Computed properties of P2S3O2 (C2/c)

This crystal was modelled from N2S3O2 (C2/c) by replacing N by P.

VASP relaxed the cell in r2SCAN+D3(BJ), with PBE PAW potentials (O, P, S), a 520 eV cutoff, Gaussian smearing of 0.1 eV. A copy was also relaxed with rev-vdW-DF2 (VASP).

Computing times, on virtual CPUs of a shared Intel Xeon server
Method | k-points | One run
r2SCAN+D3(BJ) (VASP) | 6×6×4 | 3.3 min on 8 CPUs
rev-vdW-DF2 (VASP) | 6×6×4 | 3.4 min on 12 CPUs
TASK (VASP) | 6×6×4 | 5.4 min on 4 CPUs
HSE06+D3(BJ) (VASP) | 4×4×2 | 20 min on 16 CPUs
One run is the wall time to compute the 14-atom cell from scratch, at fixed geometry with those k-points, plus any analysis of its bands, orbitals and charges, which differs between methods.

The cell's proportions changed by 28% as it relaxed. The formation energy's elemental references include orthorhombic P and the S8 molecule.

data_P2S3O2
_symmetry_space_group_name_H-M 'C2/c'
_symmetry_Int_Tables_number 15
_cell_length_a 15.765
_cell_length_b 4.712
_cell_length_c 7.442
_cell_angle_alpha 90
_cell_angle_beta 107.58
_cell_angle_gamma 90
loop_
_atom_site_label
_atom_site_fract_x
_atom_site_fract_y
_atom_site_fract_z
P1 0.06 0.0285 0.6501
O1 0.1666 0.4594 0.1114
S1 0 0.6343 0.25
S2 0.1652 0.2247 0.5839

Method | Formation energy (eV/atom) | Volume per atom (Å³)
r2SCAN+D3(BJ) | −0.278 | 18.82
rev-vdW-DF2 | −0.332 | 18.38

It has no band gap in r2SCAN+D3(BJ).